Relaxed structures: Ca2Cu3O5

In Ca2Cu3O5, every Cu atom was replaced by Ni or Zn. Each began in the structure of Ca2Cu3O5, and the atoms and the lattice relaxed within its symmetry.

Ca2Cu3O5 (Immm), unstable to distortion according to a learned potential, relaxed in PBE (VASP):
{"group": "Immm", "cell": {"a": 3.207, "b": 3.888, "c": 18.716}, "sites": [["Ca", "4i", 0, 0, 0.3969], ["Cu", "2a", 0, 0, 0], ["Cu", "4i", 0, 0, 0.209], ["O", "2d", 0, 0.5, 0], ["O", "4i", 0, 0, 0.1033], ["O", "4j", 0, 0.5, 0.2091]]}
